Crystal record: Lu6In2O (Fm-3m)

This crystal was built from Sc6In2O (Fm-3m) by replacing Sc by Lu.

How was it computed?
We optimised the atoms and lattice with plane-wave r2SCAN in VASP, keeping the symmetry. For comparison we relaxed it with PBEsol (GPAW) and the machine-learned potential MACE-MPA-0.

Computing times, on virtual CPUs of a shared AMD EPYC server
Method | k-points | One run
r2SCAN (VASP) | 6×6×6 | not given
r2SCAN (GPAW) | 6×6×6 | 13 min on 8 CPUs
PBEsol (GPAW) | 6×6×6 | 4.9 min on 8 CPUs
TM (VASP) | 6×6×6 | not given
MACE-MPA-0 | n/a | under 1 s on 1 CPU
One run is the wall time to compute the 9-atom cell from scratch, at fixed geometry with those k-points, plus any analysis of its bands, orbitals and charges, which differs between methods.

The density of states is a broadened average over interpolated bands, and can be 20% or more from the value at the Fermi level itself.

Where are the atoms?
The crystal is cubic (Fm-3m). Its primitive cell in POSCAR format:
Lu6In2O
1.0
0 4.7053 4.7053
4.7053 0 4.7053
4.7053 4.7053 0
O Lu In
1 6 2
Direct
0 0 0
0.7505 0.2495 0.2495
0.2495 0.7505 0.7505
0.2495 0.7505 0.2495
0.7505 0.2495 0.7505
0.2495 0.2495 0.7505
0.7505 0.7505 0.2495
0.25 0.25 0.25
0.75 0.75 0.75

What is known of its stability?
At 0 K, MACE-MPA-0 finds no imaginary vibration in a supercell of 72 atoms.

What does the calculation predict?
Property | r2SCAN | PBEsol | MACE-MPA-0
Formation energy (eV/atom) | −0.935 | −0.878 | −0.915
Volume per atom (Å³) | 23.15 | 22.29 | 23.64
Bulk modulus (GPa) | n/a | n/a | 58
Density of states within 0.4 eV of E_F (states/eV per atom) | 0.84 | 0.82 | n/a

It has no band gap in r2SCAN, and the states at the Fermi level are mainly Lu d.